Monoclinic AgNiSi2O6 from first principles

The starting structure is that of NaCrGe2O6 (C2/c), with Cr replaced by Ni, Na replaced by Ag, and Ge replaced by Si.

VASP relaxed the atoms and the lattice in PBE+U, with PBE PAW potentials (O, Si, Ni_pv, Ag), a 520 eV cutoff, Gaussian smearing of 0.05 eV, U = 6.2 eV on Ni d and 4×4×5 k-points along the computed cell's own vectors. r2SCAN was run once at that geometry, with no U, from the same starting spins. The spins are collinear and spin–orbit coupling is left out, so no moment has an orbital part. An atom's moment is the part within a sphere round it, so the atoms' moments needn't add up to the cell's. In a test, such moments on V to Ni lay typically 0.2 to 0.4 μB from measured ordered moments. In a test, a search of spin orders like the one below ended with antiparallel spins for three in four known antiferromagnets, and with parallel ones for seven in eight ferromagnets.

Computing times, on virtual CPUs of a shared server
Method | k-points | Work | Runs | Total CPU time
PBE+U (VASP) | 4×4×5 | 1 cell of 20 atoms, relaxed | 13 | 4.3 h
r2SCAN (VASP) | 4×4×5 | 1 cell of 20 atoms, fixed geometry | 1 | 52 min
A total includes any relaxation, mostly from another method's geometry, and further runs for band edges, spin states, other properties or references, whose cells and meshes can differ.

The PBE+U formation energy is against the pure elements, each relaxed by the same method but with no U on Ni. It includes the fitted corrections of Wang et al. (2021) that the Materials Project uses: −0.687 eV for each O and −2.541 eV for each Ni. In a test on known compounds, such values lay typically 0.05 eV per atom from measured enthalpies, and over 0.18 in one case of ten. It doesn't show whether the crystal is stable against other compounds.

The crystal is monoclinic (C2/c). Its 20-atom cell in fractional coordinates:
a, b, c = 6.76, 6.76, 5.387 Å; α, β, γ = 104.59°, 104.59°, 85.19°
O 0.3678 0.342 0.5315
O 0.658 0.6322 0.9685
O 0.6322 0.658 0.4685
O 0.342 0.3678 0.0315
O 0.6157 0.1246 0.8405
O 0.8754 0.3843 0.6595
O 0.3843 0.8754 0.1595
O 0.1246 0.6157 0.3405
O 0.0424 0.199 0.142
O 0.801 0.9576 0.358
O 0.9576 0.801 0.858
O 0.199 0.0424 0.642
Si 0.21 0.3811 0.256
Si 0.6189 0.79 0.244
Si 0.79 0.6189 0.744
Si 0.3811 0.21 0.756
Ni 0.0924 0.9076 0.25
Ni 0.9076 0.0924 0.75
Ag 0.2732 0.7268 0.75
Ag 0.7268 0.2732 0.25

Spin moments in μB, in the same order of atoms:
PBE+U: −0.02 −0.02 0.02 0.02 0.10 0.10 −0.10 −0.10 0.06 0.06 −0.06 −0.06 0.00 0.00 0.00 0.00 1.82 −1.82 −0.41 0.41
r2SCAN: −0.02 −0.02 0.02 0.02 0.09 0.09 −0.09 −0.09 0.06 0.06 −0.06 −0.06 0.00 0.00 0.00 0.00 1.74 −1.74 −0.44 0.44

Net spin moment of the 20-atom cell: PBE+U gives 0.00 μB, r2SCAN gives 0.00 μB
Formation energy: PBE+U gives −2.241 eV/atom
Volume: PBE+U gives 11.52 Å³ per atom

In PBE+U the state given has antiparallel spins that cancel, and a gap at the computed k-points. Its spins started with sizes of 1 μB on Ni. The crystal was first relaxed from a start with parallel spins, and one other pattern of signs was then tried at that geometry. That lay 6 meV per atom of Ni below the first state, so it was relaxed in its turn and is the one given. The first had antiparallel spins that don't cancel, with a net moment of 2.01 μB for this cell. So small a difference leaves the true order open. The relaxation kept the symmetry of the atoms and their starting spins. Any distortions of under 0.02 Å were then averaged out.